Relaxed structures: Sn5Ge4Si7

One point defect at a time was put into Sn5Ge4Si7: Ge vacancy (site 3 of 4); Sn vacancy (next to 1 Ge, 2 Si and 1 Sn). The perfect cell has 32 atoms. Its lattice was held, and the atoms relaxed.

A neutral Ge vacancy (site 3 of 4) in Sn5Ge4Si7 (Pm), 32-atom cell, relaxed in r2SCAN:
31
Lattice="0 -8.2341 0 7.1438 -4.117 -0.0063 -0.012 4.117 13.6358" pbc="T T T"
Si 5.975 -8.234 0.364
Si 6.001 -4.117 0.477
Si 2.453 -6.167 0.572
Si 2.453 -2.067 0.572
Sn 5.849 -8.234 2.983
Si 2.463 -6.16 2.984
Si 2.463 -2.074 2.984
Sn 5.851 -4.117 3.067
Ge 4.603 -6.194 4.04
Sn 1.282 -4.117 4.031
Ge 4.603 -2.04 4.04
Sn 1.318 0 3.987
Si 4.641 -6.131 6.489
Si 4.641 -2.103 6.489
Si 1.229 0 6.591
Si 1.281 -4.117 6.664
Ge 5.906 -4.117 7.149
Si 2.37 -6.173 7.362
Si 2.37 -2.061 7.362
Sn 5.913 -8.234 7.55
Si 2.39 -6.18 9.75
Si 2.39 -2.054 9.75
Sn 5.748 -4.117 9.788
Sn 4.801 -6.678 10.613
Sn 4.801 -1.556 10.613
Sn 1.111 -4.117 10.678
Sn 1.202 0 10.712
Ge 4.786 -6.216 13.316
Ge 4.786 -2.018 13.316
Ge 1.251 -4.117 13.417
Ge 1.249 0 13.408

A neutral Ge vacancy (site 3 of 4) in Sn5Ge4Si7 (Pm), 32-atom cell, relaxed in PBEsol:
31
Lattice="0 -8.2236 0 7.1112 -4.1118 -0.0031 -0.0059 4.1118 13.5903" pbc="T T T"
Si 5.959 -8.224 0.339
Si 5.983 -4.112 0.476
Si 2.447 -6.165 0.554
Si 2.447 -2.059 0.554
Sn 5.82 -8.224 2.957
Si 2.442 -6.155 2.965
Si 2.442 -2.069 2.965
Sn 5.809 -4.112 3.067
Ge 4.576 -6.196 4.036
Sn 1.272 -4.112 4.022
Ge 4.576 -2.028 4.036
Sn 1.308 0 3.983
Si 4.614 -6.123 6.485
Si 4.614 -2.1 6.485
Si 1.225 0 6.589
Si 1.272 -4.112 6.657
Ge 5.874 -4.112 7.14
Si 2.355 -6.165 7.359
Si 2.355 -2.059 7.359
Sn 5.876 -8.224 7.558
Si 2.406 -6.116 9.745
Si 2.406 -2.108 9.745
Sn 5.713 -4.112 9.786
Sn 4.854 -6.717 10.55
Sn 4.854 -1.506 10.55
Sn 0.945 -4.112 10.608
Sn 1.252 0 10.662
Ge 4.783 -6.211 13.261
Ge 4.783 -2.013 13.261
Ge 1.247 -4.112 13.353
Ge 1.266 0 13.354

A neutral Sn vacancy (next to 1 Ge, 2 Si and 1 Sn) in Sn5Ge4Si7 (Pm), 32-atom cell, relaxed in r2SCAN:
31
Lattice="0 -8.2341 0 7.1438 -4.117 -0.0063 -0.012 4.117 13.6358" pbc="T T T"
Si 5.893 -4.021 0.237
Si 5.947 -8.164 0.375
Si 2.351 -6.144 0.505
Si 2.424 -1.998 0.451
Si 2.326 -6.217 2.902
Sn 5.74 -4.123 2.855
Si 2.402 -2.052 2.882
Sn 5.757 -8.271 2.963
Ge 4.491 -6.189 3.887
Sn 1.225 -4.115 3.894
Sn 1.159 -0.044 3.939
Ge 4.523 -2.113 3.982
Si 4.518 -6.284 6.323
Si 1.096 -4.186 6.502
Si 4.553 -2.205 6.452
Si 1.024 -0.099 6.585
Ge 5.773 -8.333 7.034
Si 2.213 -6.261 7.241
Ge 5.719 -4.331 7.311
Si 2.231 -2.129 7.278
Si 2.407 -6.184 9.626
Sn 5.69 -8.125 9.673
Si 2.241 -2.04 9.663
Sn 4.917 -5.342 10.238
Sn 1.167 -4.146 10.626
Sn 4.633 -2.341 10.643
Sn 1.019 0.052 10.614
Ge 4.757 -6.016 13.091
Ge 1.175 -4.085 13.316
Ge 4.687 -2.012 13.292
Ge 1.203 0.057 13.33

A neutral Sn vacancy (next to 1 Ge, 2 Si and 1 Sn) in Sn5Ge4Si7 (Pm), 32-atom cell, relaxed in PBEsol:
31
Lattice="0 -8.2236 0 7.1112 -4.1118 -0.0031 -0.0059 4.1118 13.5903" pbc="T T T"
Si 5.877 -4.012 0.215
Si 5.929 -8.152 0.373
Si 2.426 -2 0.437
Si 2.343 -6.133 0.495
Sn 5.712 -4.116 2.83
Si 2.301 -6.212 2.888
Si 2.395 -2.052 2.863
Sn 5.722 -8.265 2.96
Ge 4.466 -6.174 3.876
Sn 1.221 -4.107 3.89
Sn 1.152 -0.052 3.931
Ge 4.504 -2.118 3.99
Si 4.495 -6.28 6.311
Si 1.09 -4.192 6.498
Si 4.53 -2.214 6.455
Si 1.015 -0.107 6.575
Ge 5.738 -8.327 7.026
Si 2.204 -6.266 7.224
Ge 5.69 -4.329 7.322
Si 2.216 -2.134 7.262
Si 2.447 -6.22 9.604
Si 2.224 -2.009 9.641
Sn 5.63 -8.08 9.669
Sn 4.954 -5.266 10.184
Sn 1.19 -4.161 10.577
Sn 4.634 -2.344 10.599
Sn 0.934 0.067 10.559
Ge 4.753 -6.006 13.027
Ge 4.681 -2.009 13.248
Ge 1.192 -4.083 13.265
Ge 1.208 0.057 13.272
